Relaxed structures: Ta2Pt9In

In Ta2Pt9In, one Ta atom in 4 was replaced by Zr or Mo. All runs used one cell of 24 atoms, in which the atoms and the lattice relaxed.

Ta2Pt9In (P4/mmm), relaxed in r2SCAN:
{"group": "P4/mmm", "cell": {"a": 3.982, "c": 11.995}, "sites": [["In", "1a", 0, 0, 0], ["Pt", "1c", 0.5, 0.5, 0], ["Pt", "2e", 0, 0.5, 0.5], ["Pt", "2h", 0.5, 0.5, 0.3378], ["Pt", "4i", 0, 0.5, 0.1764], ["Ta", "2g", 0, 0, 0.33]]}

Ta2Pt9In (P4/mmm), relaxed in PBEsol:
{"group": "P4/mmm", "cell": {"a": 3.962, "c": 11.933}, "sites": [["In", "1a", 0, 0, 0], ["Pt", "1c", 0.5, 0.5, 0], ["Pt", "2e", 0, 0.5, 0.5], ["Pt", "2h", 0.5, 0.5, 0.3374], ["Pt", "4i", 0, 0.5, 0.176], ["Ta", "2g", 0, 0, 0.3303]]}

Zr substituting for Ta in Ta2Pt9In (P4/mmm), 1 in 4, relaxed in r2SCAN:
{"group": "I4mm", "cell": {"a": 5.649, "c": 23.978}, "sites": [["In", "2a", 0, 0, 0.0005], ["In", "2a", 0, 0, 0.4994], ["Pt", "4b", 0, 0.5, 0.1688], ["Pt", "4b", 0, 0.5, 0.332], ["Pt", "4b", 0, 0.5, 0.4993], ["Pt", "8c", 0.2474, 0.2474, 0.5868], ["Pt", "8c", 0.2474, 0.2474, 0.7515], ["Pt", "8c", 0.25, 0.25, 0.4119], ["Ta", "2a", 0, 0, 0.3344], ["Ta", "2a", 0, 0, 0.6641], ["Ta", "2a", 0, 0, 0.835], ["Zr", "2a", 0, 0, 0.1658]]}

Zr substituting for Ta in Ta2Pt9In (P4/mmm), 1 in 4, relaxed in PBEsol:
{"group": "I4mm", "cell": {"a": 5.619, "c": 23.855}, "sites": [["In", "2a", 0, 0, 0.0005], ["In", "2a", 0, 0, 0.4995], ["Pt", "4b", 0, 0.5, 0.1686], ["Pt", "4b", 0, 0.5, 0.3321], ["Pt", "4b", 0, 0.5, 0.4994], ["Pt", "8c", 0.2476, 0.2476, 0.5868], ["Pt", "8c", 0.2476, 0.2476, 0.7513], ["Pt", "8c", 0.25, 0.25, 0.4121], ["Ta", "2a", 0, 0, 0.3343], ["Ta", "2a", 0, 0, 0.6644], ["Ta", "2a", 0, 0, 0.8348], ["Zr", "2a", 0, 0, 0.1658]]}

Mo substituting for Ta in Ta2Pt9In (P4/mmm), 1 in 4, spin-polarized, relaxed in r2SCAN:
{"group": "I4mm", "cell": {"a": 5.633, "c": 23.934}, "sites": [["In", "2a", 0, 0, 0.0004], ["In", "2a", 0, 0, 0.5008], ["Mo", "2a", 0, 0, 0.1656], ["Pt", "4b", 0, 0.5, 0.1688], ["Pt", "4b", 0, 0.5, 0.3315], ["Pt", "4b", 0, 0.5, 0.4995], ["Pt", "8c", 0.2486, 0.2486, 0.5876], ["Pt", "8c", 0.2489, 0.2489, 0.7508], ["Pt", "8c", 0.2496, 0.2496, 0.4118], ["Ta", "2a", 0, 0, 0.3343], ["Ta", "2a", 0, 0, 0.6644], ["Ta", "2a", 0, 0, 0.8337]]}

Mo substituting for Ta in Ta2Pt9In (P4/mmm), 1 in 4, spin-polarized, relaxed in PBEsol:
{"group": "I4mm", "cell": {"a": 5.599, "c": 23.825}, "sites": [["In", "2a", 0, 0, 0.0002], ["In", "2a", 0, 0, 0.5009], ["Mo", "2a", 0, 0, 0.1652], ["Pt", "4b", 0, 0.5, 0.1686], ["Pt", "4b", 0, 0.5, 0.3314], ["Pt", "4b", 0, 0.5, 0.4998], ["Pt", "8c", 0.2496, 0.2496, 0.412], ["Pt", "8c", 0.2496, 0.2496, 0.5879], ["Pt", "8c", 0.2499, 0.2499, 0.7503], ["Ta", "2a", 0, 0, 0.3345], ["Ta", "2a", 0, 0, 0.665], ["Ta", "2a", 0, 0, 0.8339]]}
